Relaxed structures: TiAl3

In TiAl3, a fraction x of the Ti atoms was replaced by Ta. Every composition used one cell of 8 atoms with 2 of these sites, and the atoms and the lattice relaxed.

TiAl3 (Fmmm), relaxed in PBEsol (VASP):
{"group": "Fmmm", "cell": {"a": 5.395, "b": 5.4, "c": 8.552}, "sites": [["Al", "4b", 0, 0, 0.5], ["Al", "8f", 0.25, 0.25, 0.25], ["Ti", "4a", 0, 0, 0]]}
